Relaxed structures: ScRh2CoC

In ScRh2CoC, one Rh atom in 12 was replaced by Cu, Pd or Ir. All runs used one cell of 30 atoms, in which the atoms and the lattice relaxed.

ScRh2CoC (P4/mmm), relaxed in r2SCAN (our DFT code):
{"group": "P4/mmm", "cell": {"a": 4.094, "c": 3.754}, "sites": [["C", "1d", 0.5, 0.5, 0.5], ["Co", "1c", 0.5, 0.5, 0], ["Rh", "2e", 0, 0.5, 0.5], ["Sc", "1a", 0, 0, 0]]}

ScRh2CoC (P4/mmm), relaxed in vdW-DF3-opt2 (Quantum ESPRESSO):
{"group": "P4/mmm", "cell": {"a": 4.092, "c": 3.759}, "sites": [["C", "1d", 0.5, 0.5, 0.5], ["Co", "1c", 0.5, 0.5, 0], ["Rh", "2e", 0, 0.5, 0.5], ["Sc", "1a", 0, 0, 0]]}

ScRh2CoC (P4/mmm), relaxed in r2SCAN+SOC (our DFT code):
{"group": "P4/mmm", "cell": {"a": 4.094, "c": 3.755}, "sites": [["C", "1d", 0.5, 0.5, 0.5], ["Co", "1c", 0.5, 0.5, 0], ["Rh", "2e", 0, 0.5, 0.5], ["Sc", "1a", 0, 0, 0]]}

ScRh2CoC (P4/mmm), relaxed in HSE06 (our DFT code):
{"group": "P4/mmm", "cell": {"a": 4.069, "c": 3.742}, "sites": [["C", "1d", 0.5, 0.5, 0.5], ["Co", "1c", 0.5, 0.5, 0], ["Rh", "2e", 0, 0.5, 0.5], ["Sc", "1a", 0, 0, 0]]}

Cu substituting for Rh in ScRh2CoC (P4/mmm), 1 in 12, relaxed in r2SCAN (our DFT code):
{"group": "Fmmm", "cell": {"a": 8.179, "b": 8.184, "c": 22.493}, "sites": [["C", "8h", 0, 0.2413, 0.5], ["C", "16m", 0, 0.2492, 0.3335], ["Co", "8c", 0, 0.25, 0.25], ["Co", "16m", 0, 0.2491, 0.4172], ["Cu", "4b", 0, 0, 0.5], ["Rh", "4a", 0, 0, 0], ["Rh", "8e", 0.25, 0.25, 0], ["Rh", "8i", 0, 0, 0.167], ["Rh", "8i", 0, 0, 0.3337], ["Rh", "16j", 0.25, 0.25, 0.1664], ["Sc", "8d", 0.25, 0, 0.25], ["Sc", "16n", 0.2459, 0, 0.084]]}

Cu substituting for Rh in ScRh2CoC (P4/mmm), 1 in 12, relaxed in PBEsol (our DFT code):
{"group": "Fmmm", "cell": {"a": 8.11, "b": 8.114, "c": 22.501}, "sites": [["C", "8g", 0.2419, 0, 0], ["C", "16n", 0.2493, 0, 0.1665], ["Co", "8d", 0.25, 0, 0.25], ["Co", "16n", 0.2495, 0, 0.0828], ["Cu", "4a", 0, 0, 0], ["Rh", "4b", 0, 0, 0.5], ["Rh", "8e", 0.25, 0.25, 0], ["Rh", "8i", 0, 0, 0.1664], ["Rh", "8i", 0, 0, 0.3332], ["Rh", "16j", 0.25, 0.25, 0.1664], ["Sc", "8c", 0, 0.25, 0.25], ["Sc", "16m", 0, 0.2466, 0.4162]]}

Cu substituting for Rh in ScRh2CoC (P4/mmm), 1 in 12, relaxed in vdW-DF3-opt2 (Quantum ESPRESSO):
{"group": "Fmmm", "cell": {"a": 8.172, "b": 8.178, "c": 22.524}, "sites": [["C", "8g", 0.2415, 0, 0], ["C", "16n", 0.2493, 0, 0.1665], ["Co", "8d", 0.25, 0, 0.25], ["Co", "16n", 0.2494, 0, 0.0828], ["Cu", "4a", 0, 0, 0], ["Rh", "4b", 0, 0, 0.5], ["Rh", "8e", 0.25, 0.25, 0], ["Rh", "8i", 0, 0, 0.1664], ["Rh", "8i", 0, 0, 0.3332], ["Rh", "16j", 0.25, 0.25, 0.1664], ["Sc", "8c", 0, 0.25, 0.25], ["Sc", "16m", 0, 0.2464, 0.4161]]}

Cu substituting for Rh in ScRh2CoC (P4/mmm), 1 in 12, relaxed in r2SCAN+SOC (our DFT code):
{"group": "Fmmm", "cell": {"a": 8.179, "b": 8.183, "c": 22.496}, "sites": [["C", "8h", 0, 0.2413, 0.5], ["C", "16m", 0, 0.2492, 0.3335], ["Co", "8c", 0, 0.25, 0.25], ["Co", "16m", 0, 0.2492, 0.4172], ["Cu", "4b", 0, 0, 0.5], ["Rh", "4a", 0, 0, 0], ["Rh", "8e", 0.25, 0.25, 0], ["Rh", "8i", 0, 0, 0.167], ["Rh", "8i", 0, 0, 0.3337], ["Rh", "16j", 0.25, 0.25, 0.1664], ["Sc", "8d", 0.25, 0, 0.25], ["Sc", "16n", 0.2459, 0, 0.084]]}

Cu substituting for Rh in ScRh2CoC (P4/mmm), 1 in 12, relaxed in HSE06 (our DFT code):
{"group": "Fmmm", "cell": {"a": 8.073, "b": 8.206, "c": 22.405}, "sites": [["C", "8h", 0, 0.2437, 0.5], ["C", "16m", 0, 0.2491, 0.3335], ["Co", "8c", 0, 0.25, 0.25], ["Co", "16m", 0, 0.2453, 0.417], ["Cu", "4b", 0, 0, 0.5], ["Rh", "4a", 0, 0, 0], ["Rh", "8e", 0.25, 0.25, 0], ["Rh", "8i", 0, 0, 0.1674], ["Rh", "8i", 0, 0, 0.3333], ["Rh", "16j", 0.25, 0.25, 0.1665], ["Sc", "8d", 0.25, 0, 0.25], ["Sc", "16n", 0.245, 0, 0.0844]]}

Pd substituting for Rh in ScRh2CoC (P4/mmm), 1 in 12, relaxed in r2SCAN (our DFT code):
{"group": "Fmmm", "cell": {"a": 8.185, "b": 8.244, "c": 22.481}, "sites": [["C", "8h", 0, 0.248, 0], ["C", "16m", 0, 0.2493, 0.3333], ["Co", "8c", 0, 0.25, 0.25], ["Co", "16m", 0, 0.2435, 0.0831], ["Pd", "4b", 0, 0, 0.5], ["Rh", "4a", 0, 0, 0], ["Rh", "8e", 0.25, 0.25, 0], ["Rh", "8i", 0, 0, 0.1676], ["Rh", "8i", 0, 0, 0.3339], ["Rh", "16j", 0.25, 0.25, 0.1665], ["Sc", "8d", 0.25, 0, 0.25], ["Sc", "16n", 0.2466, 0, 0.0843]]}

Pd substituting for Rh in ScRh2CoC (P4/mmm), 1 in 12, relaxed in PBEsol (our DFT code):
{"group": "Fmmm", "cell": {"a": 8.121, "b": 8.163, "c": 22.497}, "sites": [["C", "8h", 0, 0.2481, 0], ["C", "16m", 0, 0.2494, 0.3333], ["Co", "8c", 0, 0.25, 0.25], ["Co", "16m", 0, 0.2445, 0.0831], ["Pd", "4b", 0, 0, 0.5], ["Rh", "4a", 0, 0, 0], ["Rh", "8e", 0.25, 0.25, 0], ["Rh", "8i", 0, 0, 0.1675], ["Rh", "8i", 0, 0, 0.3337], ["Rh", "16j", 0.25, 0.25, 0.1665], ["Sc", "8d", 0.25, 0, 0.25], ["Sc", "16n", 0.2469, 0, 0.0842]]}

Pd substituting for Rh in ScRh2CoC (P4/mmm), 1 in 12, relaxed in vdW-DF3-opt2 (Quantum ESPRESSO):
{"group": "Fmmm", "cell": {"a": 8.183, "b": 8.234, "c": 22.514}, "sites": [["C", "8h", 0, 0.2479, 0], ["C", "16m", 0, 0.2494, 0.3333], ["Co", "8c", 0, 0.25, 0.25], ["Co", "16m", 0, 0.2437, 0.0831], ["Pd", "4b", 0, 0, 0.5], ["Rh", "4a", 0, 0, 0], ["Rh", "8e", 0.25, 0.25, 0], ["Rh", "8i", 0, 0, 0.1676], ["Rh", "8i", 0, 0, 0.3339], ["Rh", "16j", 0.25, 0.25, 0.1665], ["Sc", "8d", 0.25, 0, 0.25], ["Sc", "16n", 0.2467, 0, 0.0843]]}

Pd substituting for Rh in ScRh2CoC (P4/mmm), 1 in 12, relaxed in r2SCAN+SOC (our DFT code):
{"group": "Fmmm", "cell": {"a": 8.184, "b": 8.244, "c": 22.485}, "sites": [["C", "8h", 0, 0.248, 0], ["C", "16m", 0, 0.2493, 0.3333], ["Co", "8c", 0, 0.25, 0.25], ["Co", "16m", 0, 0.2435, 0.0831], ["Pd", "4b", 0, 0, 0.5], ["Rh", "4a", 0, 0, 0], ["Rh", "8e", 0.25, 0.25, 0], ["Rh", "8i", 0, 0, 0.1676], ["Rh", "8i", 0, 0, 0.3339], ["Rh", "16j", 0.25, 0.25, 0.1665], ["Sc", "8d", 0.25, 0, 0.25], ["Sc", "16n", 0.2466, 0, 0.0843]]}

Pd substituting for Rh in ScRh2CoC (P4/mmm), 1 in 12, relaxed in HSE06 (our DFT code):
{"group": "Fmmm", "cell": {"a": 8.116, "b": 8.218, "c": 22.403}, "sites": [["C", "8h", 0, 0.2473, 0], ["C", "16m", 0, 0.2494, 0.3333], ["Co", "8c", 0, 0.25, 0.25], ["Co", "16m", 0, 0.2437, 0.083], ["Pd", "4b", 0, 0, 0.5], ["Rh", "4a", 0, 0, 0], ["Rh", "8e", 0.25, 0.25, 0], ["Rh", "8i", 0, 0, 0.1679], ["Rh", "8i", 0, 0, 0.3338], ["Rh", "16j", 0.25, 0.25, 0.1664], ["Sc", "8d", 0.25, 0, 0.25], ["Sc", "16n", 0.2463, 0, 0.0844]]}

Ir substituting for Rh in ScRh2CoC (P4/mmm), 1 in 12, relaxed in r2SCAN (our DFT code):
{"group": "Fmmm", "cell": {"a": 8.169, "b": 8.207, "c": 22.562}, "sites": [["C", "8g", 0.2489, 0, 0.5], ["C", "16n", 0.2499, 0, 0.3333], ["Co", "8d", 0.25, 0, 0.25], ["Co", "16n", 0.2452, 0, 0.0836], ["Ir", "4a", 0, 0, 0], ["Rh", "4b", 0, 0, 0.5], ["Rh", "8e", 0.25, 0.25, 0], ["Rh", "8i", 0, 0, 0.1673], ["Rh", "8i", 0, 0, 0.3336], ["Rh", "16j", 0.25, 0.25, 0.1669], ["Sc", "8c", 0, 0.25, 0.25], ["Sc", "16m", 0, 0.2494, 0.4162]]}

Ir substituting for Rh in ScRh2CoC (P4/mmm), 1 in 12, relaxed in PBEsol (our DFT code):
{"group": "Fmmm", "cell": {"a": 8.108, "b": 8.134, "c": 22.564}, "sites": [["C", "8g", 0.2486, 0, 0.5], ["C", "16n", 0.2499, 0, 0.3333], ["Co", "8d", 0.25, 0, 0.25], ["Co", "16n", 0.2456, 0, 0.0836], ["Ir", "4a", 0, 0, 0], ["Rh", "4b", 0, 0, 0.5], ["Rh", "8e", 0.25, 0.25, 0], ["Rh", "8i", 0, 0, 0.1671], ["Rh", "8i", 0, 0, 0.3335], ["Rh", "16j", 0.25, 0.25, 0.1669], ["Sc", "8c", 0, 0.25, 0.25], ["Sc", "16m", 0, 0.2493, 0.4162]]}

Ir substituting for Rh in ScRh2CoC (P4/mmm), 1 in 12, relaxed in vdW-DF3-opt2 (Quantum ESPRESSO):
{"group": "Fmmm", "cell": {"a": 8.172, "b": 8.198, "c": 22.585}, "sites": [["C", "8g", 0.2487, 0, 0.5], ["C", "16n", 0.2499, 0, 0.3333], ["Co", "8d", 0.25, 0, 0.25], ["Co", "16n", 0.2458, 0, 0.0836], ["Ir", "4a", 0, 0, 0], ["Rh", "4b", 0, 0, 0.5], ["Rh", "8e", 0.25, 0.25, 0], ["Rh", "8i", 0, 0, 0.1671], ["Rh", "8i", 0, 0, 0.3336], ["Rh", "16j", 0.25, 0.25, 0.1669], ["Sc", "8c", 0, 0.25, 0.25], ["Sc", "16m", 0, 0.2494, 0.4162]]}

Ir substituting for Rh in ScRh2CoC (P4/mmm), 1 in 12, relaxed in r2SCAN+SOC (our DFT code):
{"group": "Fmmm", "cell": {"a": 8.167, "b": 8.208, "c": 22.568}, "sites": [["C", "8g", 0.249, 0, 0.5], ["C", "16n", 0.2499, 0, 0.3333], ["Co", "8d", 0.25, 0, 0.25], ["Co", "16n", 0.245, 0, 0.0836], ["Ir", "4a", 0, 0, 0], ["Rh", "4b", 0, 0, 0.5], ["Rh", "8e", 0.25, 0.25, 0], ["Rh", "8i", 0, 0, 0.1673], ["Rh", "8i", 0, 0, 0.3336], ["Rh", "16j", 0.25, 0.25, 0.167], ["Sc", "8c", 0, 0.25, 0.25], ["Sc", "16m", 0, 0.2493, 0.4162]]}

Ir substituting for Rh in ScRh2CoC (P4/mmm), 1 in 12, relaxed in HSE06 (our DFT code):
{"group": "Fmmm", "cell": {"a": 8.102, "b": 8.17, "c": 22.502}, "sites": [["C", "8g", 0.249, 0, 0.5], ["C", "16n", 0.2499, 0, 0.3332], ["Co", "8d", 0.25, 0, 0.25], ["Co", "16n", 0.246, 0, 0.0837], ["Ir", "4a", 0, 0, 0], ["Rh", "4b", 0, 0, 0.5], ["Rh", "8e", 0.25, 0.25, 0], ["Rh", "8i", 0, 0, 0.1673], ["Rh", "8i", 0, 0, 0.3337], ["Rh", "16j", 0.25, 0.25, 0.167], ["Sc", "8c", 0, 0.25, 0.25], ["Sc", "16m", 0, 0.2493, 0.4161]]}
